Relaxed structures: HfZrNi2Au2Al2

In HfZrNi2Au2Al2, every Hf atom was replaced by Ti or Ta. Each began in the structure of HfZrNi2Au2Al2, and the atoms and the lattice relaxed within its symmetry.

HfZrNi2Au2Al2 (P3m1), relaxed in r2SCAN (VASP):
{"group": "P3m1", "cell": {"a": 4.246, "c": 8.365}, "sites": [["Al", "1a", 0, 0, 0.0017], ["Al", "1a", 0, 0, 0.4999], ["Au", "1b", "1/3", "2/3", 0.5983], ["Au", "1c", "2/3", "1/3", 0.3974], ["Hf", "1b", "1/3", "2/3", 0.226], ["Ni", "1b", "1/3", "2/3", 0.9258], ["Ni", "1c", "2/3", "1/3", 0.0774], ["Zr", "1c", "2/3", "1/3", 0.7736]]}

HfZrNi2Au2Al2 (P3m1), relaxed in PBEsol (VASP):
{"group": "P3m1", "cell": {"a": 4.237, "c": 8.28}, "sites": [["Al", "1a", 0, 0, 0.0007], ["Al", "1a", 0, 0, 0.5008], ["Au", "1b", "1/3", "2/3", 0.5976], ["Au", "1c", "2/3", "1/3", 0.3988], ["Hf", "1b", "1/3", "2/3", 0.2267], ["Ni", "1b", "1/3", "2/3", 0.9247], ["Ni", "1c", "2/3", "1/3", 0.0781], ["Zr", "1c", "2/3", "1/3", 0.7727]]}

HfZrNi2Au2Al2 (P3m1), relaxed in LDA (Quantum ESPRESSO):
{"group": "P3m1", "cell": {"a": 4.2, "c": 8.215}, "sites": [["Al", "1a", 0, 0, 0.0006], ["Al", "1a", 0, 0, 0.5009], ["Au", "1b", "1/3", "2/3", 0.5976], ["Au", "1c", "2/3", "1/3", 0.399], ["Hf", "1b", "1/3", "2/3", 0.2261], ["Ni", "1b", "1/3", "2/3", 0.9245], ["Ni", "1c", "2/3", "1/3", 0.0781], ["Zr", "1c", "2/3", "1/3", 0.7732]]}

HfZrNi2Au2Al2 (P3m1), relaxed in MS-PBEl (VASP):
{"group": "P3m1", "cell": {"a": 4.251, "c": 8.31}, "sites": [["Al", "1a", 0, 0, 0.0017], ["Al", "1a", 0, 0, 0.4993], ["Au", "1b", "1/3", "2/3", 0.5966], ["Au", "1c", "2/3", "1/3", 0.3992], ["Hf", "1b", "1/3", "2/3", 0.2272], ["Ni", "1b", "1/3", "2/3", 0.9251], ["Ni", "1c", "2/3", "1/3", 0.0788], ["Zr", "1c", "2/3", "1/3", 0.7721]]}

HfZrNi2Au2Al2 (P3m1), relaxed in SCAN (VASP):
{"group": "P3m1", "cell": {"a": 4.211, "c": 8.307}, "sites": [["Al", "1a", 0, 0, 0.0024], ["Al", "1a", 0, 0, 0.4995], ["Au", "1b", "1/3", "2/3", 0.5976], ["Au", "1c", "2/3", "1/3", 0.3977], ["Hf", "1b", "1/3", "2/3", 0.2276], ["Ni", "1b", "1/3", "2/3", 0.9261], ["Ni", "1c", "2/3", "1/3", 0.0772], ["Zr", "1c", "2/3", "1/3", 0.7718]]}

ZrTiNi2Au2Al2 (P3m1), relaxed in PBEsol (VASP):
{"group": "P3m1", "cell": {"a": 4.209, "c": 8.13}, "sites": [["Al", "1a", 0, 0, 0.0181], ["Al", "1a", 0, 0, 0.4781], ["Au", "1b", "1/3", "2/3", 0.5961], ["Au", "1c", "2/3", "1/3", 0.3963], ["Ni", "1b", "1/3", "2/3", 0.9309], ["Ni", "1c", "2/3", "1/3", 0.0809], ["Ti", "1b", "1/3", "2/3", 0.2257], ["Zr", "1c", "2/3", "1/3", 0.774]]}

ZrTiNi2Au2Al2 (P3m1), relaxed in LDA (Quantum ESPRESSO):
{"group": "P3m1", "cell": {"a": 4.17, "c": 8.063}, "sites": [["Al", "1a", 0, 0, 0.0183], ["Al", "1a", 0, 0, 0.4783], ["Au", "1b", "1/3", "2/3", 0.5961], ["Au", "1c", "2/3", "1/3", 0.3959], ["Ni", "1b", "1/3", "2/3", 0.9312], ["Ni", "1c", "2/3", "1/3", 0.0807], ["Ti", "1b", "1/3", "2/3", 0.2252], ["Zr", "1c", "2/3", "1/3", 0.7744]]}

ZrTiNi2Au2Al2 (P3m1), relaxed in MS-PBEl (VASP):
{"group": "P3m1", "cell": {"a": 4.225, "c": 8.165}, "sites": [["Al", "1a", 0, 0, 0.0179], ["Al", "1a", 0, 0, 0.479], ["Au", "1b", "1/3", "2/3", 0.5945], ["Au", "1c", "2/3", "1/3", 0.3971], ["Ni", "1b", "1/3", "2/3", 0.9299], ["Ni", "1c", "2/3", "1/3", 0.0817], ["Ti", "1b", "1/3", "2/3", 0.2265], ["Zr", "1c", "2/3", "1/3", 0.7734]]}

ZrTaNi2Au2Al2 (P3m1), relaxed in PBEsol (VASP):
{"group": "P3m1", "cell": {"a": 4.225, "c": 8.143}, "sites": [["Al", "1a", 0, 0, 0.0184], ["Al", "1a", 0, 0, 0.4781], ["Au", "1b", "1/3", "2/3", 0.5975], ["Au", "1c", "2/3", "1/3", 0.3974], ["Ni", "1b", "1/3", "2/3", 0.9289], ["Ni", "1c", "2/3", "1/3", 0.0814], ["Ta", "1b", "1/3", "2/3", 0.2263], ["Zr", "1c", "2/3", "1/3", 0.7721]]}

ZrTaNi2Au2Al2 (P3m1), relaxed in LDA (Quantum ESPRESSO):
{"group": "P3m1", "cell": {"a": 4.187, "c": 8.088}, "sites": [["Al", "1a", 0, 0, 0.0173], ["Al", "1a", 0, 0, 0.4799], ["Au", "1b", "1/3", "2/3", 0.5976], ["Au", "1c", "2/3", "1/3", 0.397], ["Ni", "1b", "1/3", "2/3", 0.9289], ["Ni", "1c", "2/3", "1/3", 0.0812], ["Ta", "1b", "1/3", "2/3", 0.2256], ["Zr", "1c", "2/3", "1/3", 0.7725]]}

ZrTaNi2Au2Al2 (P3m1), relaxed in MS-PBEl (VASP):
{"group": "P3m1", "cell": {"a": 4.238, "c": 8.161}, "sites": [["Al", "1a", 0, 0, 0.0202], ["Al", "1a", 0, 0, 0.476], ["Au", "1b", "1/3", "2/3", 0.596], ["Au", "1c", "2/3", "1/3", 0.3978], ["Ni", "1b", "1/3", "2/3", 0.9291], ["Ni", "1c", "2/3", "1/3", 0.0826], ["Ta", "1b", "1/3", "2/3", 0.2266], ["Zr", "1c", "2/3", "1/3", 0.7718]]}

ZrTaNi2Au2Al2 (P3m1), relaxed in SCAN (VASP):
{"group": "P3m1", "cell": {"a": 4.201, "c": 8.161}, "sites": [["Al", "1a", 0, 0, 0.0197], ["Al", "1a", 0, 0, 0.4788], ["Au", "1b", "1/3", "2/3", 0.597], ["Au", "1c", "2/3", "1/3", 0.3954], ["Ni", "1b", "1/3", "2/3", 0.931], ["Ni", "1c", "2/3", "1/3", 0.0809], ["Ta", "1b", "1/3", "2/3", 0.2264], ["Zr", "1c", "2/3", "1/3", 0.7709]]}
